Relaxed structures: BaOsBiO6

One point defect at a time was put into BaOsBiO6: O interstitial; F interstitial; H interstitial. The perfect cell has 27 atoms. Its lattice was held, and the atoms relaxed.

A neutral O interstitial in BaOsBiO6 (P312), 27-atom cell, spin-polarized, relaxed in r2SCAN:
{"group": "R32", "cell": {"a": 9.717, "c": 16.653}, "sites": [["Ba", "9d", 0, 0.3575, 0], ["Bi", "3b", 0, 0, 0.5], ["Bi", "6c", 0, 0, 0.1242], ["O", "3a", 0, 0, 0], ["O", "18f", 0.0573, 0.8412, 0.5738], ["O", "18f", 0.0688, 0.5668, 0.5705], ["O", "18f", 0.0976, 0.5619, 0.8755], ["Os", "9e", 0, 0.6676, 0.5]]}

A neutral O interstitial in BaOsBiO6 (P312), 27-atom cell, spin-polarized, relaxed in PBEsol (doubtful):
{"group": "R32", "cell": {"a": 9.718, "c": 16.415}, "sites": [["Ba", "9d", 0, 0.3543, 0], ["Bi", "3b", 0, 0, 0.5], ["Bi", "6c", 0, 0, 0.1269], ["O", "3a", 0, 0, 0], ["O", "18f", 0.0597, 0.8416, 0.5743], ["O", "18f", 0.0692, 0.5671, 0.5711], ["O", "18f", 0.0991, 0.5627, 0.8773], ["Os", "9e", 0, 0.6677, 0.5]]}

A neutral F interstitial in BaOsBiO6 (P312), 27-atom cell, spin-polarized, relaxed in r2SCAN:
{"group": "R32", "cell": {"a": 9.717, "c": 16.653}, "sites": [["Ba", "9d", 0, 0.3582, 0], ["Bi", "3b", 0, 0, 0.5], ["Bi", "6c", 0, 0, 0.1375], ["F", "3a", 0, 0, 0], ["O", "18f", 0.0607, 0.8405, 0.5723], ["O", "18f", 0.0726, 0.5694, 0.5707], ["O", "18f", 0.099, 0.8723, 0.2126], ["Os", "9e", 0, 0.6655, 0.5]]}

A neutral F interstitial in BaOsBiO6 (P312), 27-atom cell, spin-polarized, relaxed in PBEsol:
{"group": "R32", "cell": {"a": 9.718, "c": 16.415}, "sites": [["Ba", "9d", 0, 0.3524, 0], ["Bi", "3b", 0, 0, 0.5], ["Bi", "6c", 0, 0, 0.1392], ["F", "3a", 0, 0, 0], ["O", "18f", 0.0658, 0.8429, 0.5723], ["O", "18f", 0.0758, 0.5699, 0.5705], ["O", "18f", 0.0976, 0.8689, 0.216], ["Os", "9e", 0, 0.6663, 0.5]]}

A neutral H interstitial in BaOsBiO6 (P312), 27-atom cell, spin-polarized, relaxed in r2SCAN:
{"group": "R32", "cell": {"a": 9.717, "c": 16.653}, "sites": [["Ba", "9d", 0, 0.3836, 0], ["Bi", "3b", 0, 0, 0.5], ["Bi", "6c", 0, 0, 0.1253], ["H", "3a", 0, 0, 0], ["O", "18f", 0.043, 0.8298, 0.5755], ["O", "18f", 0.0648, 0.5633, 0.5738], ["O", "18f", 0.0997, 0.8794, 0.2037], ["Os", "9e", 0, 0.6615, 0.5]]}

A neutral H interstitial in BaOsBiO6 (P312), 27-atom cell, spin-polarized, relaxed in PBEsol:
{"group": "R32", "cell": {"a": 9.718, "c": 16.415}, "sites": [["Ba", "9d", 0, 0.3772, 0], ["Bi", "3b", 0, 0, 0.5], ["Bi", "6c", 0, 0, 0.1264], ["H", "3a", 0, 0, 0], ["O", "18f", 0.0495, 0.833, 0.5756], ["O", "18f", 0.0685, 0.5637, 0.5738], ["O", "18f", 0.0982, 0.8759, 0.2074], ["Os", "9e", 0, 0.6626, 0.5]]}
